Relaxed structures: HfTaSnSe6

In HfTaSnSe6, every Hf atom was replaced by Ti or Zr. Each began in the structure of HfTaSnSe6, and the atoms and the lattice relaxed within its symmetry.

HfTaSnSe6 (P3m1), relaxed in rVV10 (our DFT code):
{"group": "P3m1", "cell": {"a": 3.753, "c": 18.627}, "sites": [["Hf", "1a", 0, 0, 0.3358], ["Se", "1b", "1/3", "2/3", 0.0871], ["Se", "1b", "1/3", "2/3", 0.4222], ["Se", "1b", "1/3", "2/3", 0.7506], ["Se", "1c", "2/3", "1/3", 0.2497], ["Se", "1c", "2/3", "1/3", 0.5821], ["Se", "1c", "2/3", "1/3", 0.9083], ["Sn", "1a", 0, 0, 0.9979], ["Ta", "1a", 0, 0, 0.6664]]}

HfTaSnSe6 (P3m1), relaxed in vdW-DF-cx (VASP):
{"group": "P3m1", "cell": {"a": 3.665, "c": 18.386}, "sites": [["Hf", "1a", 0, 0, 0.3361], ["Se", "1b", "1/3", "2/3", 0.0874], ["Se", "1b", "1/3", "2/3", 0.4236], ["Se", "1b", "1/3", "2/3", 0.7518], ["Se", "1c", "2/3", "1/3", 0.2488], ["Se", "1c", "2/3", "1/3", 0.5808], ["Se", "1c", "2/3", "1/3", 0.9075], ["Sn", "1a", 0, 0, 0.9977], ["Ta", "1a", 0, 0, 0.6663]]}

HfTaSnSe6 (P3m1), relaxed in vdW-DF2 (VASP):
{"group": "P3m1", "cell": {"a": 3.859, "c": 19.42}, "sites": [["Hf", "1a", 0, 0, 0.3361], ["Se", "1b", "1/3", "2/3", 0.0844], ["Se", "1b", "1/3", "2/3", 0.4182], ["Se", "1b", "1/3", "2/3", 0.7462], ["Se", "1c", "2/3", "1/3", 0.2544], ["Se", "1c", "2/3", "1/3", 0.5856], ["Se", "1c", "2/3", "1/3", 0.9112], ["Sn", "1a", 0, 0, 0.9979], ["Ta", "1a", 0, 0, 0.666]]}

HfTaSnSe6 (P3m1), relaxed in HSE06+D3(BJ) (our DFT code):
{"group": "P3m1", "cell": {"a": 3.633, "c": 17.944}, "sites": [["Hf", "1a", 0, 0, 0.3359], ["Se", "1b", "1/3", "2/3", 0.0874], ["Se", "1b", "1/3", "2/3", 0.4252], ["Se", "1b", "1/3", "2/3", 0.7534], ["Se", "1c", "2/3", "1/3", 0.2467], ["Se", "1c", "2/3", "1/3", 0.5798], ["Se", "1c", "2/3", "1/3", 0.9074], ["Sn", "1a", 0, 0, 0.9975], ["Ta", "1a", 0, 0, 0.6666]]}

HfTaSnSe6 (P3m1), relaxed in LDA (SIESTA):
{"group": "P3m1", "cell": {"a": 3.635, "c": 17.821}, "sites": [["Hf", "1a", 0, 0, 0.336], ["Se", "1b", "1/3", "2/3", 0.0908], ["Se", "1b", "1/3", "2/3", 0.425], ["Se", "1b", "1/3", "2/3", 0.7537], ["Se", "1c", "2/3", "1/3", 0.2471], ["Se", "1c", "2/3", "1/3", 0.5786], ["Se", "1c", "2/3", "1/3", 0.9047], ["Sn", "1a", 0, 0, 0.998], ["Ta", "1a", 0, 0, 0.6661]]}

TiTaSnSe6 (P3m1), relaxed in vdW-DF-cx (VASP):
{"group": "P3m1", "cell": {"a": 3.599, "c": 18.229}, "sites": [["Se", "1b", "1/3", "2/3", 0.093], ["Se", "1b", "1/3", "2/3", 0.419], ["Se", "1b", "1/3", "2/3", 0.7508], ["Se", "1c", "2/3", "1/3", 0.2532], ["Se", "1c", "2/3", "1/3", 0.575], ["Se", "1c", "2/3", "1/3", 0.909], ["Sn", "1a", 0, 0, 0.0012], ["Ta", "1a", 0, 0, 0.6628], ["Ti", "1a", 0, 0, 0.3359]]}

TiTaSnSe6 (P3m1), relaxed in vdW-DF2 (VASP):
{"group": "P3m1", "cell": {"a": 3.795, "c": 19.277}, "sites": [["Se", "1b", "1/3", "2/3", 0.089], ["Se", "1b", "1/3", "2/3", 0.414], ["Se", "1b", "1/3", "2/3", 0.7454], ["Se", "1c", "2/3", "1/3", 0.2584], ["Se", "1c", "2/3", "1/3", 0.5806], ["Se", "1c", "2/3", "1/3", 0.9126], ["Sn", "1a", 0, 0, 0.001], ["Ta", "1a", 0, 0, 0.663], ["Ti", "1a", 0, 0, 0.3359]]}

TiTaSnSe6 (P3m1), relaxed in LDA (SIESTA):
{"group": "P3m1", "cell": {"a": 3.573, "c": 17.688}, "sites": [["Se", "1b", "1/3", "2/3", 0.0962], ["Se", "1b", "1/3", "2/3", 0.4207], ["Se", "1b", "1/3", "2/3", 0.7527], ["Se", "1c", "2/3", "1/3", 0.2513], ["Se", "1c", "2/3", "1/3", 0.573], ["Se", "1c", "2/3", "1/3", 0.9062], ["Sn", "1a", 0, 0, 0.0014], ["Ta", "1a", 0, 0, 0.6628], ["Ti", "1a", 0, 0, 0.3358]]}

ZrTaSnSe6 (P3m1), relaxed in vdW-DF-cx (VASP):
{"group": "P3m1", "cell": {"a": 3.673, "c": 18.331}, "sites": [["Se", "1b", "1/3", "2/3", 0.088], ["Se", "1b", "1/3", "2/3", 0.425], ["Se", "1b", "1/3", "2/3", 0.7517], ["Se", "1c", "2/3", "1/3", 0.2469], ["Se", "1c", "2/3", "1/3", 0.5805], ["Se", "1c", "2/3", "1/3", 0.9078], ["Sn", "1a", 0, 0, 0.9982], ["Ta", "1a", 0, 0, 0.6661], ["Zr", "1a", 0, 0, 0.3358]]}

ZrTaSnSe6 (P3m1), relaxed in vdW-DF2 (VASP):
{"group": "P3m1", "cell": {"a": 3.87, "c": 19.377}, "sites": [["Se", "1b", "1/3", "2/3", 0.0847], ["Se", "1b", "1/3", "2/3", 0.4193], ["Se", "1b", "1/3", "2/3", 0.7461], ["Se", "1c", "2/3", "1/3", 0.2529], ["Se", "1c", "2/3", "1/3", 0.5856], ["Se", "1c", "2/3", "1/3", 0.9113], ["Sn", "1a", 0, 0, 0.9982], ["Ta", "1a", 0, 0, 0.6659], ["Zr", "1a", 0, 0, 0.3359]]}

ZrTaSnSe6 (P3m1), relaxed in LDA (SIESTA):
{"group": "P3m1", "cell": {"a": 3.645, "c": 17.802}, "sites": [["Se", "1b", "1/3", "2/3", 0.0907], ["Se", "1b", "1/3", "2/3", 0.4268], ["Se", "1b", "1/3", "2/3", 0.7536], ["Se", "1c", "2/3", "1/3", 0.2451], ["Se", "1c", "2/3", "1/3", 0.5789], ["Se", "1c", "2/3", "1/3", 0.9048], ["Sn", "1a", 0, 0, 0.998], ["Ta", "1a", 0, 0, 0.6662], ["Zr", "1a", 0, 0, 0.3359]]}

TiTaSnSe6 (P3m1), held on the lattice of HfTaSnSe6, relaxed in r2SCAN+D3(BJ) (our DFT code):
{"group": "P3m1", "cell": {"a": 3.691, "c": 18.673}, "sites": [["Se", "1b", "1/3", "2/3", 0.0878], ["Se", "1b", "1/3", "2/3", 0.4147], ["Se", "1b", "1/3", "2/3", 0.7456], ["Se", "1c", "2/3", "1/3", 0.258], ["Se", "1c", "2/3", "1/3", 0.5798], ["Se", "1c", "2/3", "1/3", 0.9142], ["Sn", "1a", 0, 0, 0.0012], ["Ta", "1a", 0, 0, 0.6626], ["Ti", "1a", 0, 0, 0.3362]]}

TiTaSnSe6 (P3m1), held on the lattice of HfTaSnSe6, relaxed in rVV10 (our DFT code):
{"group": "P3m1", "cell": {"a": 3.753, "c": 18.627}, "sites": [["Se", "1b", "1/3", "2/3", 0.0907], ["Se", "1b", "1/3", "2/3", 0.4156], ["Se", "1b", "1/3", "2/3", 0.7476], ["Se", "1c", "2/3", "1/3", 0.2562], ["Se", "1c", "2/3", "1/3", 0.5786], ["Se", "1c", "2/3", "1/3", 0.9113], ["Sn", "1a", 0, 0, 0.0012], ["Ta", "1a", 0, 0, 0.6631], ["Ti", "1a", 0, 0, 0.3356]]}

TiTaSnSe6 (P3m1), held on the lattice of HfTaSnSe6, relaxed in vdW-DF-cx (VASP):
{"group": "P3m1", "cell": {"a": 3.665, "c": 18.387}, "sites": [["Se", "1b", "1/3", "2/3", 0.0911], ["Se", "1b", "1/3", "2/3", 0.4173], ["Se", "1b", "1/3", "2/3", 0.7485], ["Se", "1c", "2/3", "1/3", 0.2555], ["Se", "1c", "2/3", "1/3", 0.577], ["Se", "1c", "2/3", "1/3", 0.9107], ["Sn", "1a", 0, 0, 0.0011], ["Ta", "1a", 0, 0, 0.6627], ["Ti", "1a", 0, 0, 0.3361]]}

TiTaSnSe6 (P3m1), held on the lattice of HfTaSnSe6, relaxed in vdW-DF2 (VASP):
{"group": "P3m1", "cell": {"a": 3.859, "c": 19.42}, "sites": [["Se", "1b", "1/3", "2/3", 0.0878], ["Se", "1b", "1/3", "2/3", 0.4123], ["Se", "1b", "1/3", "2/3", 0.7434], ["Se", "1c", "2/3", "1/3", 0.26], ["Se", "1c", "2/3", "1/3", 0.5824], ["Se", "1c", "2/3", "1/3", 0.9142], ["Sn", "1a", 0, 0, 0.0012], ["Ta", "1a", 0, 0, 0.6629], ["Ti", "1a", 0, 0, 0.3358]]}

TiTaSnSe6 (P3m1), held on the lattice of HfTaSnSe6, relaxed in HSE06+D3(BJ) (our DFT code):
{"group": "P3m1", "cell": {"a": 3.633, "c": 17.953}, "sites": [["Se", "1b", "1/3", "2/3", 0.0907], ["Se", "1b", "1/3", "2/3", 0.4181], ["Se", "1b", "1/3", "2/3", 0.7501], ["Se", "1c", "2/3", "1/3", 0.2548], ["Se", "1c", "2/3", "1/3", 0.576], ["Se", "1c", "2/3", "1/3", 0.9103], ["Sn", "1a", 0, 0, 0.0007], ["Ta", "1a", 0, 0, 0.663], ["Ti", "1a", 0, 0, 0.3364]]}

TiTaSnSe6 (P3m1), held on the lattice of HfTaSnSe6, relaxed in LDA (SIESTA):
{"group": "P3m1", "cell": {"a": 3.635, "c": 17.82}, "sites": [["Se", "1b", "1/3", "2/3", 0.0945], ["Se", "1b", "1/3", "2/3", 0.4188], ["Se", "1b", "1/3", "2/3", 0.7509], ["Se", "1c", "2/3", "1/3", 0.253], ["Se", "1c", "2/3", "1/3", 0.5752], ["Se", "1c", "2/3", "1/3", 0.9077], ["Sn", "1a", 0, 0, 0.0013], ["Ta", "1a", 0, 0, 0.663], ["Ti", "1a", 0, 0, 0.3357]]}
